Relaxed structures: BaMgCuAs2

In BaMgCuAs2, every Mg atom was replaced by Al, Ag or Cd. Each began in the structure of BaMgCuAs2, and the atoms and the lattice relaxed within its symmetry.

BaMgCuAs2 (I-4m2), relaxed in PBEsol (our DFT code):
{"group": "I-4m2", "cell": {"a": 4.212, "c": 12.426}, "sites": [["As", "4e", 0, 0, 0.3689], ["Ba", "2a", 0, 0, 0], ["Cu", "2d", 0, 0.5, 0.75], ["Mg", "2c", 0, 0.5, 0.25]]}

BaMgCuAs2 (I-4m2), relaxed in r2SCAN+SOC (our DFT code):
{"group": "I-4m2", "cell": {"a": 4.221, "c": 12.935}, "sites": [["As", "4e", 0, 0, 0.364], ["Ba", "2a", 0, 0, 0], ["Cu", "2d", 0, 0.5, 0.75], ["Mg", "2c", 0, 0.5, 0.25]]}

BaMgCuAs2 (I-4m2), relaxed in OFR2 (VASP):
{"group": "I-4m2", "cell": {"a": 4.188, "c": 12.686}, "sites": [["As", "4e", 0, 0, 0.3665], ["Ba", "2a", 0, 0, 0], ["Cu", "2d", 0, 0.5, 0.75], ["Mg", "2c", 0, 0.5, 0.25]]}

BaMgCuAs2 (I-4m2), relaxed in HSE06 (our DFT code) (doubtful: it relaxed to a cell whose proportions differ from the given one's by over 8%):
{"group": "I-4m2", "cell": {"a": 4.321, "c": 12.22}, "sites": [["As", "4e", 0, 0, 0.369], ["Ba", "2a", 0, 0, 0], ["Cu", "2d", 0, 0.5, 0.75], ["Mg", "2c", 0, 0.5, 0.25]]}

BaAlCuAs2 (I-4m2), relaxed in PBEsol (our DFT code):
{"group": "I-4m2", "cell": {"a": 3.981, "c": 13.458}, "sites": [["Al", "2c", 0, 0.5, 0.25], ["As", "4e", 0, 0, 0.3638], ["Ba", "2a", 0, 0, 0], ["Cu", "2d", 0, 0.5, 0.75]]}

BaAlCuAs2 (I-4m2), relaxed in r2SCAN+SOC (our DFT code):
{"group": "I-4m2", "cell": {"a": 4.016, "c": 13.711}, "sites": [["Al", "2c", 0, 0.5, 0.25], ["As", "4e", 0, 0, 0.3606], ["Ba", "2a", 0, 0, 0], ["Cu", "2d", 0, 0.5, 0.75]]}

BaAlCuAs2 (I-4m2), relaxed in OFR2 (VASP):
{"group": "I-4m2", "cell": {"a": 3.986, "c": 13.527}, "sites": [["Al", "2c", 0, 0.5, 0.25], ["As", "4e", 0, 0, 0.3629], ["Ba", "2a", 0, 0, 0], ["Cu", "2d", 0, 0.5, 0.75]]}

BaAlCuAs2 (I-4m2), relaxed in HSE06 (our DFT code):
{"group": "I-4m2", "cell": {"a": 4.032, "c": 13.664}, "sites": [["Al", "2c", 0, 0.5, 0.25], ["As", "4e", 0, 0, 0.3614], ["Ba", "2a", 0, 0, 0], ["Cu", "2d", 0, 0.5, 0.75]]}

BaAgCuAs2 (I-4m2), relaxed in r2SCAN (our DFT code):
{"group": "I-4m2", "cell": {"a": 4.486, "c": 10.926}, "sites": [["Ag", "2c", 0, 0.5, 0.25], ["As", "4e", 0, 0, 0.3761], ["Ba", "2a", 0, 0, 0], ["Cu", "2d", 0, 0.5, 0.75]]}

BaAgCuAs2 (I-4m2), relaxed in PBEsol (our DFT code):
{"group": "I-4m2", "cell": {"a": 4.393, "c": 10.955}, "sites": [["Ag", "2c", 0, 0.5, 0.25], ["As", "4e", 0, 0, 0.3753], ["Ba", "2a", 0, 0, 0], ["Cu", "2d", 0, 0.5, 0.75]]}

BaAgCuAs2 (I-4m2), relaxed in r2SCAN+SOC (our DFT code):
{"group": "I-4m2", "cell": {"a": 4.487, "c": 10.91}, "sites": [["Ag", "2c", 0, 0.5, 0.25], ["As", "4e", 0, 0, 0.3763], ["Ba", "2a", 0, 0, 0], ["Cu", "2d", 0, 0.5, 0.75]]}

BaAgCuAs2 (I-4m2), relaxed in OFR2 (VASP):
{"group": "I-4m2", "cell": {"a": 4.41, "c": 10.982}, "sites": [["Ag", "2c", 0, 0.5, 0.25], ["As", "4e", 0, 0, 0.3755], ["Ba", "2a", 0, 0, 0], ["Cu", "2d", 0, 0.5, 0.75]]}

BaAgCuAs2 (I-4m2), relaxed in HSE06 (our DFT code):
{"group": "I-4m2", "cell": {"a": 4.541, "c": 10.673}, "sites": [["Ag", "2c", 0, 0.5, 0.25], ["As", "4e", 0, 0, 0.3795], ["Ba", "2a", 0, 0, 0], ["Cu", "2d", 0, 0.5, 0.75]]}

BaCdCuAs2 (I-4m2), relaxed in PBEsol (our DFT code):
{"group": "I-4m2", "cell": {"a": 4.242, "c": 12.467}, "sites": [["As", "4e", 0, 0, 0.3743], ["Ba", "2a", 0, 0, 0], ["Cd", "2c", 0, 0.5, 0.25], ["Cu", "2d", 0, 0.5, 0.75]]}

BaCdCuAs2 (I-4m2), relaxed in r2SCAN+SOC (our DFT code):
{"group": "I-4m2", "cell": {"a": 4.264, "c": 12.98}, "sites": [["As", "4e", 0, 0, 0.3698], ["Ba", "2a", 0, 0, 0], ["Cd", "2c", 0, 0.5, 0.25], ["Cu", "2d", 0, 0.5, 0.75]]}

BaCdCuAs2 (I-4m2), relaxed in OFR2 (VASP):
{"group": "I-4m2", "cell": {"a": 4.235, "c": 12.704}, "sites": [["As", "4e", 0, 0, 0.3726], ["Ba", "2a", 0, 0, 0], ["Cd", "2c", 0, 0.5, 0.25], ["Cu", "2d", 0, 0.5, 0.75]]}

BaCdCuAs2 (I-4m2), relaxed in HSE06 (our DFT code):
{"group": "I-4m2", "cell": {"a": 4.345, "c": 12.435}, "sites": [["As", "4e", 0, 0, 0.3744], ["Ba", "2a", 0, 0, 0], ["Cd", "2c", 0, 0.5, 0.25], ["Cu", "2d", 0, 0.5, 0.75]]}

BaAgCuAs2 (I-4m2), held on the lattice of BaMgCuAs2, relaxed in r2SCAN (our DFT code):
{"group": "I-4m2", "cell": {"a": 4.215, "c": 12.99}, "sites": [["Ag", "2c", 0, 0.5, 0.25], ["As", "4e", 0, 0, 0.3637], ["Ba", "2a", 0, 0, 0], ["Cu", "2d", 0, 0.5, 0.75]]}

BaAgCuAs2 (I-4m2), held on the lattice of BaMgCuAs2, relaxed in PBEsol (our DFT code):
{"group": "I-4m2", "cell": {"a": 4.212, "c": 12.426}, "sites": [["Ag", "2c", 0, 0.5, 0.25], ["As", "4e", 0, 0, 0.3682], ["Ba", "2a", 0, 0, 0], ["Cu", "2d", 0, 0.5, 0.75]]}

BaAgCuAs2 (I-4m2), held on the lattice of BaMgCuAs2, relaxed in r2SCAN+SOC (our DFT code):
{"group": "I-4m2", "cell": {"a": 4.221, "c": 12.937}, "sites": [["Ag", "2c", 0, 0.5, 0.25], ["As", "4e", 0, 0, 0.364], ["Ba", "2a", 0, 0, 0], ["Cu", "2d", 0, 0.5, 0.75]]}

BaAgCuAs2 (I-4m2), held on the lattice of BaMgCuAs2, relaxed in OFR2 (VASP):
{"group": "I-4m2", "cell": {"a": 4.188, "c": 12.686}, "sites": [["Ag", "2c", 0, 0.5, 0.25], ["As", "4e", 0, 0, 0.3667], ["Ba", "2a", 0, 0, 0], ["Cu", "2d", 0, 0.5, 0.75]]}

BaAgCuAs2 (I-4m2), held on the lattice of BaMgCuAs2, relaxed in HSE06 (our DFT code) (doubtful: it relaxed to a cell whose proportions differ from the given one's by over 8%):
{"group": "I-4m2", "cell": {"a": 4.319, "c": 12.233}, "sites": [["Ag", "2c", 0, 0.5, 0.25], ["As", "4e", 0, 0, 0.3729], ["Ba", "2a", 0, 0, 0], ["Cu", "2d", 0, 0.5, 0.75]]}
